Relaxed structures from a DFT study of interstitial Fe in MgO (Fm-3m)

They can include metastable forms, forms that only their symmetry keeps from distorting, and reference structures, such as a clean host or a free molecule. Many lattices were held, and may come from another functional.

A supercell with the defect (1 Fe, 32 Mg and 32 O atoms, charge +2, net moment 4 μB), relaxed in r2SCAN:
65
Lattice="0 8.3859 0 -8.3859 0 0 0 0 8.3859" pbc="T T T"
O -4.1 2.104 0.017
Mg -2.13 2.107 0.02
O -6.277 4.187 0.013
Mg -0.017 4.22 0.017
Mg -6.285 6.271 0.004
Mg -2.121 6.276 0.008
O -2.106 8.372 0.001
O -0.136 2.139 0.136
Mg -0.133 8.192 0.133
Mg -5.907 2.318 0.382
O -4.202 0.014 2.087
O -2.099 2.098 2.098
Mg -0.02 2.106 2.13
O -8.378 4.211 2.094
O -4.201 4.19 2.088
Mg -2.096 4.21 2.096
O -6.293 6.31 2.083
Mg -4.189 6.299 2.1
O -2.097 6.295 2.097
Mg -0.008 6.276 2.121
Mg -6.29 8.376 2.121
Mg -2.113 8.377 2.113
O -0.002 8.372 2.106
O -6.273 2.104 2.189
Mg -4.11 2.095 2.179
Mg -6.293 4.262 2.154
Mg -2.18 2.095 4.11
O -0.017 2.104 4.1
Mg -8.383 4.262 4.134
O -2.088 0.014 4.202
Mg -6.27 2.106 4.159
O -4.191 2.098 4.191
O -6.298 4.211 4.195
Mg -4.194 4.21 4.193
O -2.089 4.19 4.201
O -8.383 6.31 4.206
Mg -6.282 6.275 4.168
O -4.193 6.295 4.192
Mg -2.101 6.299 4.189
O -6.288 8.372 4.183
Mg -4.177 8.376 4.176
Mg 0 8.376 4.168
Mg -0.383 2.319 5.906
O -6.154 2.139 6.154
Mg -6.156 8.193 6.156
O -8.347 0.045 6.328
Mg -4.159 2.106 6.27
O -2.189 2.104 6.272
Mg -6.272 4.22 6.272
O -4.196 4.211 6.297
O -0.013 4.188 6.276
Mg -2.155 4.262 6.292
O -6.291 6.251 6.291
Mg -4.169 6.276 6.281
O -2.083 6.31 6.292
Mg -0.005 6.271 6.285
O -4.184 8.372 6.287
Mg -2.121 8.376 6.29
Fe -7.338 1.514 7.337
O -6.328 0.046 8.347
O -2.094 4.211 8.378
Mg -4.136 4.262 8.383
O -8.384 6.251 8.384
O -4.207 6.31 8.382
Mg -4.168 8.376 8.385

A supercell with the defect (1 Fe, 108 Mg and 108 O atoms, charge +2, net moment 4 μB), relaxed in r2SCAN:
217
Lattice="0 12.5789 0 -12.5789 0 0 0 0 12.5789" pbc="T T T"
O -8.235 2.102 0.023
Mg -6.237 2.1 0.016
O -4.208 2.097 0.009
Mg -2.193 2.103 0.031
O -10.469 4.119 0.013
O -6.267 4.21 0.005
Mg -4.205 4.213 0.01
Mg -0.031 4.212 0.031
Mg -10.477 6.292 0.005
O -8.389 6.288 0.002
Mg -6.276 6.308 0.003
O -4.191 6.3 -0.001
Mg -2.107 6.298 0.007
Mg -8.384 8.383 0.003
O -6.296 8.39 0
Mg -4.196 8.384 0.002
Mg -0.002 8.371 0.002
Mg -10.48 10.452 0.003
Mg -6.281 10.471 0.003
Mg -2.126 10.453 0.005
O -6.274 12.568 0.003
Mg -4.208 12.561 0.008
O -2.121 12.57 0.002
Mg -0.121 12.452 0.12
O -0.181 2.109 0.182
Mg -10.034 2.236 0.449
O -8.392 0.021 2.09
O -6.252 2.097 2.125
Mg -4.197 2.099 2.122
O -2.124 2.095 2.125
O -12.573 4.196 2.112
O -8.387 4.172 2.095
Mg -6.268 4.211 2.11
O -4.191 4.202 2.1
Mg -2.11 4.202 2.111
O -10.481 6.288 2.093
Mg -8.378 6.299 2.105
O -6.292 6.294 2.096
Mg -4.193 6.299 2.102
O -2.093 6.292 2.093
Mg -0.007 6.299 2.107
O -12.575 8.383 2.09
Mg -10.479 8.383 2.099
O -8.392 8.391 2.091
Mg -6.29 8.388 2.101
O -4.193 8.387 2.095
Mg -2.101 8.382 2.101
O -10.486 10.502 2.077
Mg -8.382 10.481 2.1
O -6.295 10.482 2.094
Mg -4.196 10.472 2.103
O -2.092 10.48 2.092
Mg -0.006 10.453 2.126
Mg -6.269 12.563 2.107
O -4.195 12.57 2.101
Mg -2.128 12.573 2.129
O -0.002 12.57 2.121
O -10.459 2.102 2.247
Mg -8.244 2.092 2.238
Mg -0.031 2.103 2.193
Mg -10.489 4.246 2.183
Mg -10.485 12.567 2.161
Mg -10.467 2.1 4.245
O -8.358 2.096 4.23
Mg -6.26 2.098 4.222
O -4.198 2.097 4.198
Mg -2.122 2.099 4.197
O -0.009 2.097 4.208
O -10.478 4.21 4.216
Mg -8.373 4.211 4.215
O -6.288 4.2 4.195
Mg -4.195 4.207 4.195
O -2.1 4.202 4.191
Mg -0.01 4.214 4.205
Mg -10.479 6.308 4.207
O -8.386 6.294 4.19
Mg -6.286 6.299 4.196
O -4.193 6.296 4.193
Mg -2.102 6.299 4.193
O 0.001 6.3 4.191
O -10.483 8.39 4.187
Mg -8.382 8.388 4.193
O -6.291 8.388 4.191
Mg -4.195 8.386 4.195
O -2.095 8.387 4.193
Mg -0.003 8.384 4.196
Mg -10.479 10.471 4.201
O -8.389 10.482 4.188
Mg -6.288 10.474 4.195
O -4.193 10.478 4.193
Mg -2.103 10.472 4.196
O 0.001 10.473 4.193
O -10.479 12.568 4.209
Mg -8.375 12.563 4.214
O -6.289 12.573 4.193
Mg -4.198 12.567 4.198
O -2.101 12.57 4.194
Mg -0.008 12.561 4.208
Mg -0.015 2.1 6.237
O -10.473 2.097 6.274
Mg -8.36 2.099 6.285
O -6.284 2.096 6.284
Mg -4.222 2.098 6.261
O -2.124 2.096 6.252
Mg -10.472 4.214 6.278
O -8.382 4.202 6.291
Mg -6.287 4.207 6.288
O -4.195 4.2 6.288
Mg -2.11 4.211 6.268
O -0.005 4.21 6.267
O -10.484 6.3 6.292
Mg -8.381 6.299 6.29
O -6.29 6.296 6.29
Mg -4.196 6.299 6.286
O -2.096 6.294 6.292
Mg -0.003 6.308 6.276
Mg -10.48 8.384 6.286
O -8.388 8.387 6.29
Mg -6.288 8.386 6.288
O -4.192 8.388 6.291
Mg -2.101 8.388 6.289
O 0 8.39 6.295
O -10.484 10.473 6.289
Mg -8.38 10.472 6.286
O -6.29 10.478 6.289
Mg -4.195 10.474 6.287
O -2.094 10.482 6.294
Mg -0.004 10.471 6.28
Mg -10.474 12.561 6.274
O -8.381 12.57 6.288
Mg -6.285 12.566 6.284
O -4.193 12.573 6.289
Mg -2.107 12.563 6.268
O -0.004 12.568 6.273
Mg -2.238 2.092 8.244
O -0.023 2.101 8.236
Mg -10.451 2.103 8.29
Mg -12.572 4.245 8.3
Mg -12.577 12.567 8.321
O -2.091 0.021 8.392
O -8.358 2.095 8.358
Mg -6.285 2.099 8.36
O -4.23 2.096 8.358
O -10.488 4.195 8.37
Mg -8.372 4.202 8.372
O -6.291 4.202 8.382
Mg -4.215 4.211 8.373
O -2.095 4.172 8.387
Mg -10.476 6.298 8.376
O -8.389 6.292 8.389
Mg -6.29 6.299 8.381
O -4.19 6.294 8.386
Mg -2.105 6.299 8.378
O -0.002 6.287 8.389
O -10.487 8.383 8.392
Mg -8.382 8.382 8.381
O -6.29 8.387 8.387
Mg -4.193 8.388 8.382
O -2.091 8.391 8.391
Mg -0.004 8.383 8.383
O -12.575 10.502 8.405
Mg -10.477 10.453 8.356
O -8.39 10.48 8.39
Mg -6.287 10.472 8.379
O -4.188 10.482 8.388
Mg -2.101 10.48 8.381
O -10.481 12.57 8.361
Mg -8.354 12.573 8.354
O -6.288 12.57 8.381
Mg -4.214 12.563 8.375
Mg -0.448 2.234 10.035
O -10.3 2.11 10.3
Mg -10.362 12.452 10.362
O -12.545 0.144 10.516
Mg -8.289 2.103 10.451
O -6.274 2.097 10.473
Mg -4.245 2.1 10.467
O -2.247 2.101 10.459
O -0.013 4.118 10.47
Mg -10.451 4.212 10.451
O -8.37 4.196 10.488
Mg -6.277 4.213 10.473
O -4.215 4.209 10.478
Mg -2.183 4.245 10.489
O -10.49 6.266 10.49
Mg -8.376 6.298 10.476
O -6.292 6.3 10.484
Mg -4.206 6.308 10.479
O -2.093 6.287 10.481
Mg -0.006 6.292 10.477
O -12.577 8.381 10.485
Mg -10.481 8.371 10.48
O -8.392 8.383 10.486
Mg -6.286 8.384 10.48
O -4.187 8.39 10.482
Mg -2.099 8.383 10.479
O -10.487 10.477 10.487
Mg -8.356 10.453 10.477
O -6.289 10.473 10.483
Mg -4.202 10.471 10.479
O -2.078 10.502 10.486
Mg -0.003 10.452 10.479
O -8.361 12.57 10.48
Mg -6.274 12.561 10.474
O -4.209 12.568 10.479
Mg -2.161 12.567 10.485
Fe -11.53 1.709 11.531
O -10.515 0.144 12.545
Mg -8.3 4.246 12.572
O -2.112 4.195 12.574
O -12.571 6.266 12.571
O -10.485 8.381 12.576
O -2.09 8.383 12.575
O -12.574 10.477 12.574
O -8.405 10.502 12.575
O -4.194 10.473 12.577
Mg -8.322 12.568 12.576

A supercell with the defect (1 Fe, 32 Mg and 32 O atoms, charge +2, net moment 4 μB), relaxed in HSE06 with r2SCAN's correction to the forces for the k-mesh:
65
Lattice="0 8.3936 0 -8.3936 0 0 0 0 8.3936" pbc="T T T"
O -4.107 2.105 0.016
Mg -2.13 2.11 0.02
O -6.283 4.193 0.012
Mg -0.018 4.224 0.018
Mg -6.291 6.278 0.004
Mg -2.127 6.28 0.008
O 0 6.255 -0.001
Mg -4.173 8.385 -0.001
O -2.11 8.38 0.003
O -0.129 2.151 0.129
Mg -0.145 8.189 0.144
Mg -5.915 2.327 0.38
O -4.206 0.014 2.089
O -2.102 2.1 2.101
Mg -0.02 2.11 2.13
O -8.386 4.216 2.098
O -4.206 4.194 2.089
Mg -2.099 4.214 2.098
O -6.299 6.315 2.084
Mg -4.193 6.305 2.102
O -2.1 6.301 2.099
Mg -0.008 6.28 2.126
Mg -6.296 8.385 2.122
Mg -2.118 8.385 2.117
O -0.003 8.38 2.109
O -6.279 2.105 2.188
Mg -4.115 2.098 2.18
Mg -6.299 4.267 2.157
Mg -2.18 2.098 4.115
O -0.016 2.106 4.107
Mg -8.391 4.267 4.138
O -2.089 0.014 4.206
Mg -6.275 2.11 4.165
O -4.194 2.1 4.193
O -6.303 4.216 4.197
Mg -4.197 4.214 4.197
O -2.09 4.194 4.205
O -8.39 6.316 4.21
Mg -6.287 6.28 4.168
O -4.196 6.301 4.196
Mg -2.102 6.305 4.193
O -6.293 8.38 4.185
Mg -4.178 8.385 4.177
Mg 0 8.385 4.173
Mg -0.381 2.328 5.914
O -6.165 2.152 6.165
Mg -6.151 8.189 6.15
O -8.357 0.044 6.332
Mg -4.165 2.11 6.275
O -2.188 2.106 6.279
Mg -6.278 4.224 6.277
O -4.198 4.216 6.302
O -0.013 4.194 6.283
Mg -2.158 4.267 6.298
O -6.296 6.255 6.296
Mg -4.169 6.28 6.287
O -2.085 6.316 6.298
Mg -0.005 6.278 6.29
O -4.186 8.38 6.292
Mg -2.122 8.385 6.295
Fe -7.344 1.482 7.343
O -6.333 0.044 8.356
O -2.098 4.216 8.386
Mg -4.139 4.267 8.39
O -4.211 6.316 8.39

A supercell with the defect (1 Fe, 32 Mg and 32 O atoms, charge +2, net moment 4 μB), relaxed in PBEsol with r2SCAN's correction to the forces for the k-mesh:
65
Lattice="0 8.4158 0 -8.4158 0 0 0 0 8.4158" pbc="T T T"
O -4.115 2.111 0.016
Mg -2.136 2.113 0.017
O -6.298 4.211 0.014
Mg -0.013 4.233 0.012
Mg -6.308 6.295 0.003
Mg -2.128 6.298 0.007
O 0 6.271 -0.001
O -2.114 8.404 0.001
O -0.128 2.141 0.128
Mg -0.134 8.219 0.134
Mg -5.932 2.331 0.379
O -4.218 0.014 2.094
O -2.104 2.106 2.104
Mg -0.017 2.112 2.137
O -8.407 4.223 2.099
O -4.216 4.204 2.096
Mg -2.103 4.224 2.102
O -6.315 6.333 2.091
Mg -4.204 6.322 2.107
O -2.105 6.318 2.104
Mg -0.008 6.298 2.128
Mg -6.313 8.408 2.128
Mg -2.12 8.408 2.12
O -0.001 8.404 2.113
O -6.296 2.111 2.197
Mg -4.126 2.103 2.186
Mg -6.314 4.278 2.163
Mg -2.186 2.103 4.126
O -0.016 2.111 4.114
Mg -8.414 4.278 4.148
O -2.094 0.015 4.218
Mg -6.295 2.113 4.175
O -4.208 2.106 4.208
O -6.321 4.223 4.212
Mg -4.21 4.224 4.209
O -2.096 4.204 4.216
O -8.413 6.333 4.221
Mg -6.304 6.298 4.183
O -4.208 6.318 4.207
Mg -2.108 6.322 4.204
Mg -8.415 8.408 4.184
O -6.311 8.404 4.198
Mg -4.192 8.408 4.191
Mg -0.38 2.332 5.932
O -6.184 2.141 6.184
Mg -6.178 8.219 6.178
Mg -4.175 2.112 6.295
O -2.197 2.111 6.295
Mg -6.299 4.233 6.299
O -4.213 4.223 6.32
O -0.014 4.211 6.298
Mg -2.164 4.278 6.314
O -6.312 6.271 6.312
Mg -4.184 6.298 6.304
O -2.091 6.334 6.315
Mg -0.004 6.295 6.308
O -4.198 8.404 6.31
Mg -2.128 8.408 6.313
O -8.371 0.042 6.356
Fe -7.365 1.507 7.364
O -6.356 0.042 8.371
O -2.099 4.223 8.407
Mg -4.149 4.278 8.413
O -4.221 6.333 8.412
Mg -4.184 8.408 8.414
